Relaxed structures: Mg3TiRh4

A uniaxial stress strained Mg3TiRh4 along [001]. Positive strain is tensile. The atoms and the rest of the lattice relaxed, so that the only stress is the imposed one.

Mg3TiRh4 (P4/mmm), relaxed in PBEsol (VASP):
{"group": "P4/mmm", "cell": {"a": 4.318, "c": 6.196}, "sites": [["Mg", "1a", 0, 0, 0], ["Mg", "1b", 0, 0, 0.5], ["Mg", "1c", 0.5, 0.5, 0], ["Rh", "4i", 0, 0.5, 0.258], ["Ti", "1d", 0.5, 0.5, 0.5]]}

Mg3TiRh4 (P4/mmm), relaxed in r2SCAN-L (VASP):
{"group": "P4/mmm", "cell": {"a": 4.357, "c": 6.221}, "sites": [["Mg", "1a", 0, 0, 0], ["Mg", "1b", 0, 0, 0.5], ["Mg", "1c", 0.5, 0.5, 0], ["Rh", "4i", 0, 0.5, 0.2567], ["Ti", "1d", 0.5, 0.5, 0.5]]}

Mg3TiRh4 (P4/mmm), +1.2% uniaxial strain along [001], relaxed in r2SCAN (VASP):
{"group": "P4/mmm", "cell": {"a": 4.319, "c": 6.283}, "sites": [["Mg", "1a", 0, 0, 0], ["Mg", "1b", 0, 0, 0.5], ["Mg", "1c", 0.5, 0.5, 0], ["Rh", "4i", 0, 0.5, 0.2576], ["Ti", "1d", 0.5, 0.5, 0.5]]}

Mg3TiRh4 (P4/mmm), +1.2% uniaxial strain along [001], relaxed in PBEsol (VASP):
{"group": "P4/mmm", "cell": {"a": 4.301, "c": 6.27}, "sites": [["Mg", "1a", 0, 0, 0], ["Mg", "1b", 0, 0, 0.5], ["Mg", "1c", 0.5, 0.5, 0], ["Rh", "4i", 0, 0.5, 0.2587], ["Ti", "1d", 0.5, 0.5, 0.5]]}

Mg3TiRh4 (P4/mmm), +1.2% uniaxial strain along [001], relaxed in r2SCAN-L (VASP):
{"group": "P4/mmm", "cell": {"a": 4.34, "c": 6.295}, "sites": [["Mg", "1a", 0, 0, 0], ["Mg", "1b", 0, 0, 0.5], ["Mg", "1c", 0.5, 0.5, 0], ["Rh", "4i", 0, 0.5, 0.2573], ["Ti", "1d", 0.5, 0.5, 0.5]]}

Mg3TiRh4 (P4/mmm), +2.4% uniaxial strain along [001], relaxed in r2SCAN (VASP):
{"group": "P4/mmm", "cell": {"a": 4.305, "c": 6.357}, "sites": [["Mg", "1a", 0, 0, 0], ["Mg", "1b", 0, 0, 0.5], ["Mg", "1c", 0.5, 0.5, 0], ["Rh", "4i", 0, 0.5, 0.2585], ["Ti", "1d", 0.5, 0.5, 0.5]]}

Mg3TiRh4 (P4/mmm), +2.4% uniaxial strain along [001], relaxed in PBEsol (VASP):
{"group": "P4/mmm", "cell": {"a": 4.286, "c": 6.345}, "sites": [["Mg", "1a", 0, 0, 0], ["Mg", "1b", 0, 0, 0.5], ["Mg", "1c", 0.5, 0.5, 0], ["Rh", "4i", 0, 0.5, 0.2596], ["Ti", "1d", 0.5, 0.5, 0.5]]}

Mg3TiRh4 (P4/mmm), +2.4% uniaxial strain along [001], relaxed in r2SCAN-L (VASP):
{"group": "P4/mmm", "cell": {"a": 4.324, "c": 6.37}, "sites": [["Mg", "1a", 0, 0, 0], ["Mg", "1b", 0, 0, 0.5], ["Mg", "1c", 0.5, 0.5, 0], ["Rh", "4i", 0, 0.5, 0.258], ["Ti", "1d", 0.5, 0.5, 0.5]]}

Mg3TiRh4 (P4/mmm), +3.6% uniaxial strain along [001], relaxed in r2SCAN (VASP):
{"group": "P4/mmm", "cell": {"a": 4.291, "c": 6.432}, "sites": [["Mg", "1a", 0, 0, 0], ["Mg", "1b", 0, 0, 0.5], ["Mg", "1c", 0.5, 0.5, 0], ["Rh", "4i", 0, 0.5, 0.2594], ["Ti", "1d", 0.5, 0.5, 0.5]]}

Mg3TiRh4 (P4/mmm), +3.6% uniaxial strain along [001], relaxed in PBEsol (VASP):
{"group": "P4/mmm", "cell": {"a": 4.271, "c": 6.419}, "sites": [["Mg", "1a", 0, 0, 0], ["Mg", "1b", 0, 0, 0.5], ["Mg", "1c", 0.5, 0.5, 0], ["Rh", "4i", 0, 0.5, 0.2605], ["Ti", "1d", 0.5, 0.5, 0.5]]}

Mg3TiRh4 (P4/mmm), +3.6% uniaxial strain along [001], relaxed in r2SCAN-L (VASP):
{"group": "P4/mmm", "cell": {"a": 4.31, "c": 6.445}, "sites": [["Mg", "1a", 0, 0, 0], ["Mg", "1b", 0, 0, 0.5], ["Mg", "1c", 0.5, 0.5, 0], ["Rh", "4i", 0, 0.5, 0.2589], ["Ti", "1d", 0.5, 0.5, 0.5]]}

Mg3TiRh4 (P4/mmm), +3.6% uniaxial strain along [001], other dimensions held, relaxed in r2SCAN (VASP):
{"group": "P4/mmm", "cell": {"a": 4.335, "c": 6.432}, "sites": [["Mg", "1a", 0, 0, 0], ["Mg", "1b", 0, 0, 0.5], ["Mg", "1c", 0.5, 0.5, 0], ["Rh", "4i", 0, 0.5, 0.26], ["Ti", "1d", 0.5, 0.5, 0.5]]}

Mg3TiRh4 (P4/mmm), +3.6% uniaxial strain along [001], other dimensions held, relaxed in PBEsol (VASP):
{"group": "P4/mmm", "cell": {"a": 4.318, "c": 6.419}, "sites": [["Mg", "1a", 0, 0, 0], ["Mg", "1b", 0, 0, 0.5], ["Mg", "1c", 0.5, 0.5, 0], ["Rh", "4i", 0, 0.5, 0.2612], ["Ti", "1d", 0.5, 0.5, 0.5]]}

Mg3TiRh4 (P4/mmm), +3.6% uniaxial strain along [001], other dimensions held, relaxed in r2SCAN-L (VASP):
{"group": "P4/mmm", "cell": {"a": 4.357, "c": 6.445}, "sites": [["Mg", "1a", 0, 0, 0], ["Mg", "1b", 0, 0, 0.5], ["Mg", "1c", 0.5, 0.5, 0], ["Rh", "4i", 0, 0.5, 0.2596], ["Ti", "1d", 0.5, 0.5, 0.5]]}
